Relaxed structures: Ag2Cu2Al

A uniaxial stress strained Ag2Cu2Al along [100]. Positive strain is tensile. Indices refer to the conventional cell of the ordered crystal (Imm2). The atoms and the rest of the lattice relaxed, so that the only stress is the imposed one.

Ag2Cu2Al (Imm2), relaxed in PBEsol (GPAW):
{"group": "Imm2", "cell": {"a": 2.879, "b": 3.501, "c": 14.087}, "sites": [["Ag", "2a", 0, 0, 0.3994], ["Ag", "2a", 0, 0, 0.6012], ["Al", "2a", 0, 0, 0.7933], ["Cu", "2a", 0, 0, 0.0021], ["Cu", "2a", 0, 0, 0.2041]]}

Ag2Cu2Al (Imm2), -1% uniaxial strain along [100], relaxed in r2SCAN (VASP):
{"group": "Imm2", "cell": {"a": 2.858, "b": 3.534, "c": 14.247}, "sites": [["Ag", "2a", 0, 0, 0.3993], ["Ag", "2a", 0, 0, 0.6013], ["Al", "2a", 0, 0, 0.7925], ["Cu", "2a", 0, 0, 0.0016], ["Cu", "2a", 0, 0, 0.2054]]}

Ag2Cu2Al (Imm2), -1% uniaxial strain along [100], relaxed in PBEsol (GPAW):
{"group": "Imm2", "cell": {"a": 2.849, "b": 3.543, "c": 14.053}, "sites": [["Ag", "2a", 0, 0, 0.3993], ["Ag", "2a", 0, 0, 0.6012], ["Al", "2a", 0, 0, 0.7934], ["Cu", "2a", 0, 0, 0.0021], ["Cu", "2a", 0, 0, 0.204]]}

Ag2Cu2Al (Imm2), -2% uniaxial strain along [100], relaxed in r2SCAN (VASP):
{"group": "Imm2", "cell": {"a": 2.829, "b": 3.585, "c": 14.181}, "sites": [["Ag", "2a", 0, 0, 0.3993], ["Ag", "2a", 0, 0, 0.6012], ["Al", "2a", 0, 0, 0.7926], ["Cu", "2a", 0, 0, 0.0016], ["Cu", "2a", 0, 0, 0.2053]]}

Ag2Cu2Al (Imm2), -2% uniaxial strain along [100], relaxed in PBEsol (GPAW):
{"group": "Imm2", "cell": {"a": 2.821, "b": 3.592, "c": 14.001}, "sites": [["Ag", "2a", 0, 0, 0.3993], ["Ag", "2a", 0, 0, 0.6011], ["Al", "2a", 0, 0, 0.7935], ["Cu", "2a", 0, 0, 0.0021], ["Cu", "2a", 0, 0, 0.2039]]}

Ag2Cu2Al (Imm2), -3% uniaxial strain along [100], relaxed in r2SCAN (VASP):
{"group": "Imm2", "cell": {"a": 2.8, "b": 3.636, "c": 14.123}, "sites": [["Ag", "2a", 0, 0, 0.3993], ["Ag", "2a", 0, 0, 0.6011], ["Al", "2a", 0, 0, 0.7927], ["Cu", "2a", 0, 0, 0.0017], ["Cu", "2a", 0, 0, 0.2052]]}

Ag2Cu2Al (Imm2), -3% uniaxial strain along [100], relaxed in PBEsol (GPAW):
{"group": "Imm2", "cell": {"a": 2.792, "b": 3.634, "c": 13.968}, "sites": [["Ag", "2a", 0, 0, 0.3993], ["Ag", "2a", 0, 0, 0.6011], ["Al", "2a", 0, 0, 0.7936], ["Cu", "2a", 0, 0, 0.0022], ["Cu", "2a", 0, 0, 0.2039]]}

Ag2Cu2Al (Imm2), -3% uniaxial strain along [100], other dimensions held, relaxed in r2SCAN (VASP):
{"group": "Imm2", "cell": {"a": 2.8, "b": 3.492, "c": 14.289}, "sites": [["Ag", "2a", 0, 0, 0.3993], ["Ag", "2a", 0, 0, 0.6013], ["Al", "2a", 0, 0, 0.7922], ["Cu", "2a", 0, 0, 0.0016], ["Cu", "2a", 0, 0, 0.2056]]}

Ag2Cu2Al (Imm2), -3% uniaxial strain along [100], other dimensions held, relaxed in PBEsol (GPAW):
{"group": "Imm2", "cell": {"a": 2.792, "b": 3.502, "c": 14.085}, "sites": [["Ag", "2a", 0, 0, 0.3993], ["Ag", "2a", 0, 0, 0.6012], ["Al", "2a", 0, 0, 0.793], ["Cu", "2a", 0, 0, 0.002], ["Cu", "2a", 0, 0, 0.2045]]}
